Relaxed structures: InAl2P3

One point defect at a time was put into strained InAl2P3: P vacancy (next to 1 Al and 3 In); P vacancy (next to 3 Al and 1 In); P-on-In antisite. The perfect cell has 24 atoms. Its lattice was held, and the atoms relaxed.

InAl2P3 (P3m1), under -2.4% of biaxial strain in the (0001) plane ({111} on the underlying cubic axes), relaxed in PBEsol:
{"group": "P3m1", "cell": {"a": 3.866, "c": 9.857}, "sites": [["Al", "1a", 0, 0, 0.6718], ["Al", "1b", "1/3", "2/3", 0.9922], ["In", "1c", "2/3", "1/3", 0.3285], ["P", "1a", 0, 0, 0.4338], ["P", "1b", "1/3", "2/3", 0.7519], ["P", "1c", "2/3", "1/3", 0.0718]]}

A neutral P vacancy (next to 1 Al and 3 In) in InAl2P3 (P3m1), under -2.4% of biaxial strain in the (0001) plane ({111} on the underlying cubic axes), 24-atom cell, relaxed in PBEsol:
{"group": "P3m1", "cell": {"a": 7.733, "c": 9.857}, "sites": [["Al", "1a", 0, 0, 0.2988], ["Al", "1c", "2/3", "1/3", 0.9994], ["Al", "3d", 0.1666, 0.3332, 0.0086], ["Al", "3d", 0.5038, 0.0077, 0.3381], ["In", "1b", "1/3", "2/3", 0.6637], ["In", "3d", 0.2786, 0.1393, 0.6638], ["P", "1b", "1/3", "2/3", 0.9276], ["P", "1c", "2/3", "1/3", 0.2442], ["P", "3d", 0.1702, 0.3403, 0.2538], ["P", "3d", 0.3297, 0.1649, 0.9264], ["P", "3d", 0.5067, 0.0133, 0.5759]]}

A neutral P vacancy (next to 3 Al and 1 In) in InAl2P3 (P3m1), under -2.4% of biaxial strain in the (0001) plane ({111} on the underlying cubic axes), 24-atom cell, spin-polarized, relaxed in PBEsol:
{"group": "P3m1", "cell": {"a": 7.733, "c": 9.857}, "sites": [["Al", "1b", "1/3", "2/3", 0.0142], ["Al", "1c", "2/3", "1/3", 0.3173], ["Al", "3d", 0.163, 0.326, 0.3355], ["Al", "3d", 0.3409, 0.1704, 0.9968], ["In", "1a", 0, 0, 0.7554], ["In", "3d", 0.0085, 0.5042, 0.6557], ["P", "1b", "1/3", "2/3", 0.2603], ["P", "1c", "2/3", "1/3", 0.557], ["P", "3d", 0.006, 0.503, 0.9181], ["P", "3d", 0.1482, 0.2965, 0.5775], ["P", "3d", 0.3279, 0.164, 0.239]]}

A neutral P-on-In antisite in InAl2P3 (P3m1), under -2.4% of biaxial strain in the (0001) plane ({111} on the underlying cubic axes), 24-atom cell, relaxed in PBEsol:
{"group": "P3m1", "cell": {"a": 7.733, "c": 9.857}, "sites": [["Al", "1b", "1/3", "2/3", 0.008], ["Al", "1c", "2/3", "1/3", 0.3322], ["Al", "3d", 0.1652, 0.3305, 0.3235], ["Al", "3d", 0.3267, 0.1634, 0.0096], ["In", "3d", 0.5001, 0.0002, 0.6758], ["P", "1a", 0, 0, 0.6469], ["P", "1a", 0, 0, 0.9341], ["P", "1b", "1/3", "2/3", 0.2499], ["P", "1c", "2/3", "1/3", 0.5698], ["P", "3d", 0.1566, 0.3132, 0.5631], ["P", "3d", 0.3376, 0.1688, 0.2495], ["P", "3d", 0.5006, 0.0011, 0.9316]]}
